Crystal record: Mo3Ru6Co (P3m1)

The starting structure is that of Ru (P6_3/mmc), with 1/10 of the Ru replaced by Co and 3/10 of the Ru replaced by Mo in one ordered arrangement.

We optimised the atoms and lattice with plane-wave PBEsol, keeping the symmetry. We then ran r2SCAN on the result. For comparison we relaxed it with the machine-learned potential PET-OMat-S.

Computing times, on virtual CPUs of a shared Intel Xeon (Granite Rapids) server
Method | k-points | One run
PBEsol | 14×14×2 | 2.4 min on 4 CPUs
r2SCAN | 14×14×2 | 2.3 min on 4 CPUs
PET-OMat-S | n/a | under 1 s on 1 CPU
One run is the wall time to compute the 10-atom cell from scratch, at fixed geometry with those k-points, plus any analysis of its bands, orbitals and charges, which differs between methods.

The density of states is a broadened average over interpolated bands, and can be 20% or more from the value at the Fermi level itself. Bulk Mo3Ru6Co was computed with parallel spins. At its relaxed geometry under PBEsol, the lower of two antiparallel starts ends within 15 meV per magnetic atom, so the true order is left open. The k-mesh alone can make changes of about 3% in the density of states, so its trend here is hardly resolved.

Trigonal, P3m1 (No. 156), with a = 2.709 Å, c = 21.563 Å
Co 1b (1/3, 2/3, 0.6543)
Mo 1c (2/3, 1/3, 0.3470), 1b (1/3, 2/3, 0.4609), 1c (2/3, 1/3, 0.9467)
Ru 1b (1/3, 2/3, 0.0488), 1c (2/3, 1/3, 0.1470), 1b (1/3, 2/3, 0.2460), 1c (2/3, 1/3, 0.5602), 1c (2/3, 1/3, 0.7458), 1b (1/3, 2/3, 0.8432)

At 0 K, PET-OMat-S finds it unstable against strain. In PBEsol it is unstable against its elements.

Formation energy (eV/atom): PBEsol gives 0.110, PET-OMat-S gives 0.109
Spin moment per atom (μB): PBEsol gives 0.13, r2SCAN gives 0.18
Volume per atom (Å³): PBEsol gives 13.71, PET-OMat-S gives 14.16
Density of states at E_F (states/eV per atom): PBEsol gives 0.98, r2SCAN gives 0.89

It has no band gap in PBEsol, and the states at the Fermi level are mainly Ru d and Mo d.